Crystal record: CaFeIrGe2 (I-4m2)

CaFeIrGe2 was modelled from CaMnIrGe2 (I-4m2) by replacing Mn by Fe.

Method
VASP relaxed the cell in PBEsol, with PBE PAW potentials (Ca_sv, Fe, Ge_d, Ir), a 500 eV cutoff, Gaussian smearing of 0.1 eV. That geometry also served for the hybrid HSE06 (our DFT code).

Computing times, on virtual CPUs of a shared AMD EPYC server
Method | k-points | One run
PBEsol (VASP) | 10×10×10 | not given
r2SCAN (our DFT code) | 10×10×10 | 90 s on 1 CPU
HSE06 (our DFT code) | 8×8×8 | 65 s on 8 CPUs
HISS (our DFT code) | 8×8×8 | 73 s on 8 CPUs
PBEsol+DMFT (w2dynamics) | 12×12×12 | not given
One run is the wall time to compute the 5-atom cell from scratch, at fixed geometry with those k-points, plus any analysis of its bands, orbitals and charges, which differs between methods. DMFT's k-points and times are for primitive cells, which can have fewer atoms, and one run covers its bands and all the iterations of its loop.

The anisotropy is the energy with the spins across an axis, as a mean over such directions, less that with them along it. Here that axis is the crystal's main axis of symmetry. It is the spin-orbit part alone, with no dipolar or shape energy, for a perfectly ordered crystal at 0 K, from the magnetic force theorem on a finer k-mesh than the one listed (in the first method, 16×16×16). In tests on 17 metals, PBEsol gave the measured sign for 16, but came within a factor of two for only 10. HSE06 tends to make a metal's bands too wide and its moments too large, so a GGA is often nearer to measurement. Bulk CaFeIrGe2 was computed with parallel spins. At its relaxed geometry under PBEsol, the lower of two antiparallel starts ends within 15 meV per magnetic atom, so the true order is left open.

Properties
Property | PBEsol | HSE06
Formation energy (eV/atom) | −0.512 | n/a
Spin moment per atom (μB) | 0.16 | 0.43
Volume per atom (Å³) | 16.93 | n/a
Magnetocrystalline anisotropy (positive for an easy axis), in meV/atom | −0.178 | n/a

It has no band gap in PBEsol, and the states at the Fermi level are mainly Fe d. It has none in HSE06 or HISS either. BEEF-vdW in the program VASP disagrees on the magnetocrystalline anisotropy (positive for an easy axis), giving −0.426 meV/atom. LDA in our DFT code disagrees on the magnetocrystalline anisotropy (positive for an easy axis), giving −0.035 meV/atom. Dynamical mean-field theory (PBEsol+DMFT in w2dynamics; U = 6.6 eV and J = 0.82 eV on Fe d) describes the paramagnet at 600 K. Such results depend on U and J. The paramagnet is a Fermi liquid. It has a mass enhancement of 1.7 and unscreened d moments of up to 0.8 μB.

Stability
At 0 K, LDA in our DFT code finds no imaginary vibration at the zone centre.

Structure
The crystal is tetragonal (I-4m2). Its primitive cell in POSCAR format:
CaFeIrGe2
1.0
0 -4.0623 0
-4.0623 0 0
2.0312 -2.0312 -5.1298
Ca Fe Ge Ir
1 1 2 1
Direct
0 0 0
0.25 0.25 0.5
0.3734 0.6266 0.2531
0.6266 0.3734 0.7469
0.75 0.75 0.5